Relaxed structures: La2STeH2

In La2STeH2, every La atom was replaced by Y, Ce or Bi. Each began in the structure of La2STeH2, and the atoms and the lattice relaxed within its symmetry.

La2STeH2 (P-3m1), relaxed in PBEsol (GPAW):
{"group": "P-3m1", "cell": {"a": 4.099, "c": 8.039}, "sites": [["H", "2d", "1/3", "2/3", 0.7324], ["La", "2d", "1/3", "2/3", 0.274], ["S", "1b", 0, 0, 0.5], ["Te", "1a", 0, 0, 0]]}

La2STeH2 (P-3m1), relaxed in LDA (VASP):
{"group": "P-3m1", "cell": {"a": 4.076, "c": 7.973}, "sites": [["H", "2d", "1/3", "2/3", 0.732], ["La", "2d", "1/3", "2/3", 0.2743], ["S", "1b", 0, 0, 0.5], ["Te", "1a", 0, 0, 0]]}

La2STeH2 (P-3m1), relaxed in MS1 (VASP):
{"group": "P-3m1", "cell": {"a": 4.142, "c": 8.242}, "sites": [["H", "2d", "1/3", "2/3", 0.7333], ["La", "2d", "1/3", "2/3", 0.2728], ["S", "1b", 0, 0, 0.5], ["Te", "1a", 0, 0, 0]]}

La2STeH2 (P-3m1), relaxed in WC (SIESTA):
{"group": "P-3m1", "cell": {"a": 4.114, "c": 8.103}, "sites": [["H", "2d", "1/3", "2/3", 0.7311], ["La", "2d", "1/3", "2/3", 0.2746], ["S", "1b", 0, 0, 0.5], ["Te", "1a", 0, 0, 0]]}

Y2STeH2 (P-3m1), relaxed in LDA (VASP):
{"group": "P-3m1", "cell": {"a": 3.797, "c": 7.804}, "sites": [["H", "2d", "1/3", "2/3", 0.738], ["S", "1b", 0, 0, 0.5], ["Te", "1a", 0, 0, 0], ["Y", "2d", "1/3", "2/3", 0.2751]]}

Y2STeH2 (P-3m1), relaxed in r2SCAN (GPAW):
{"group": "P-3m1", "cell": {"a": 3.871, "c": 7.991}, "sites": [["H", "2d", "1/3", "2/3", 0.7357], ["S", "1b", 0, 0, 0.5], ["Te", "1a", 0, 0, 0], ["Y", "2d", "1/3", "2/3", 0.2739]]}

Y2STeH2 (P-3m1), relaxed in MS1 (VASP):
{"group": "P-3m1", "cell": {"a": 3.876, "c": 8.029}, "sites": [["H", "2d", "1/3", "2/3", 0.7378], ["S", "1b", 0, 0, 0.5], ["Te", "1a", 0, 0, 0], ["Y", "2d", "1/3", "2/3", 0.2736]]}

Ce2STeH2 (P-3m1), spin-polarized, relaxed in LDA (VASP):
{"group": "P-3m1", "cell": {"a": 3.946, "c": 7.822}, "sites": [["Ce", "2d", "1/3", "2/3", 0.2782], ["H", "2d", "1/3", "2/3", 0.7346], ["S", "1b", 0, 0, 0.5], ["Te", "1a", 0, 0, 0]]}

Ce2STeH2 (P-3m1), spin-polarized, relaxed in r2SCAN (GPAW):
{"group": "P-3m1", "cell": {"a": 4.032, "c": 8.089}, "sites": [["Ce", "2d", "1/3", "2/3", 0.2757], ["H", "2d", "1/3", "2/3", 0.733], ["S", "1b", 0, 0, 0.5], ["Te", "1a", 0, 0, 0]]}

Ce2STeH2 (P-3m1), spin-polarized, relaxed in MS1 (VASP):
{"group": "P-3m1", "cell": {"a": 4.042, "c": 8.101}, "sites": [["Ce", "2d", "1/3", "2/3", 0.2755], ["H", "2d", "1/3", "2/3", 0.7349], ["S", "1b", 0, 0, 0.5], ["Te", "1a", 0, 0, 0]]}

Bi2STeH2 (P-3m1), unstable to distortion according to a learned potential, relaxed in LDA (VASP):
{"group": "P-3m1", "cell": {"a": 3.95, "c": 8.189}, "sites": [["Bi", "2d", "1/3", "2/3", 0.2734], ["H", "2d", "1/3", "2/3", 0.7327], ["S", "1b", 0, 0, 0.5], ["Te", "1a", 0, 0, 0]]}

Bi2STeH2 (P-3m1), unstable to distortion according to a learned potential, relaxed in r2SCAN (GPAW):
{"group": "P-3m1", "cell": {"a": 4.0, "c": 8.323}, "sites": [["Bi", "2d", "1/3", "2/3", 0.2721], ["H", "2d", "1/3", "2/3", 0.7324], ["S", "1b", 0, 0, 0.5], ["Te", "1a", 0, 0, 0]]}

Bi2STeH2 (P-3m1), unstable to distortion according to a learned potential, relaxed in MS1 (VASP):
{"group": "P-3m1", "cell": {"a": 3.984, "c": 8.307}, "sites": [["Bi", "2d", "1/3", "2/3", 0.2707], ["H", "2d", "1/3", "2/3", 0.7363], ["S", "1b", 0, 0, 0.5], ["Te", "1a", 0, 0, 0]]}

Bi2STeH2 (P-3m1), unstable to distortion according to a learned potential, relaxed in WC (SIESTA):
{"group": "P-3m1", "cell": {"a": 4.004, "c": 8.31}, "sites": [["Bi", "2d", "1/3", "2/3", 0.2741], ["H", "2d", "1/3", "2/3", 0.7318], ["S", "1b", 0, 0, 0.5], ["Te", "1a", 0, 0, 0]]}

Y2STeH2 (P-3m1), held on the lattice of La2STeH2, relaxed in PBEsol (GPAW):
{"group": "P-3m1", "cell": {"a": 4.099, "c": 8.037}, "sites": [["H", "2d", "1/3", "2/3", 0.7335], ["S", "1b", 0, 0, 0.5], ["Te", "1a", 0, 0, 0], ["Y", "2d", "1/3", "2/3", 0.2751]]}

Y2STeH2 (P-3m1), held on the lattice of La2STeH2, relaxed in LDA (VASP):
{"group": "P-3m1", "cell": {"a": 4.077, "c": 7.967}, "sites": [["H", "2d", "1/3", "2/3", 0.7333], ["S", "1b", 0, 0, 0.5], ["Te", "1a", 0, 0, 0], ["Y", "2d", "1/3", "2/3", 0.2756]]}

Y2STeH2 (P-3m1), held on the lattice of La2STeH2, relaxed in r2SCAN (GPAW):
{"group": "P-3m1", "cell": {"a": 4.153, "c": 8.224}, "sites": [["H", "2d", "1/3", "2/3", 0.732], ["S", "1b", 0, 0, 0.5], ["Te", "1a", 0, 0, 0], ["Y", "2d", "1/3", "2/3", 0.274]]}

Y2STeH2 (P-3m1), held on the lattice of La2STeH2, relaxed in MS1 (VASP):
{"group": "P-3m1", "cell": {"a": 4.143, "c": 8.241}, "sites": [["H", "2d", "1/3", "2/3", 0.7339], ["S", "1b", 0, 0, 0.5], ["Te", "1a", 0, 0, 0], ["Y", "2d", "1/3", "2/3", 0.2736]]}
